Relaxed structures: Mn3Si

One point defect at a time was put into Mn3Si: Si vacancy; Mn vacancy (next to 4 Mn and 4 Si). The perfect cell has 32 atoms. Its lattice was held, and the atoms relaxed.

A neutral Si vacancy in Mn3Si (Fm-3m), 32-atom cell, spin-polarized, relaxed in PBEsol (VASP) (doubtful):
{"group": "Fm-3m", "cell": {"a": 11.132}, "sites": [["Mn", "8c", 0.25, 0.25, 0.25], ["Mn", "24e", 0, 0, 0.2474], ["Mn", "32f", 0.1218, 0.1218, 0.1218], ["Mn", "32f", 0.1252, 0.1252, 0.3748], ["Si", "4b", 0, 0, 0.5], ["Si", "24d", 0, 0.25, 0.25]]}

A neutral Mn vacancy (next to 4 Mn and 4 Si) in Mn3Si (Fm-3m), 32-atom cell, spin-polarized, relaxed in PBEsol (VASP) (doubtful):
{"group": "F-43m", "cell": {"a": 11.132}, "sites": [["Mn", "4b", 0, 0, 0.5], ["Mn", "4c", 0.25, 0.25, 0.25], ["Mn", "4d", 0.25, 0.25, 0.75], ["Mn", "16e", 0.1169, 0.1169, 0.8831], ["Mn", "16e", 0.1263, 0.1263, 0.3737], ["Mn", "24f", 0, 0, 0.2521], ["Mn", "24g", 0.0002, 0.25, 0.75], ["Si", "16e", 0.1216, 0.3784, 0.3784], ["Si", "16e", 0.1258, 0.1258, 0.6258]]}
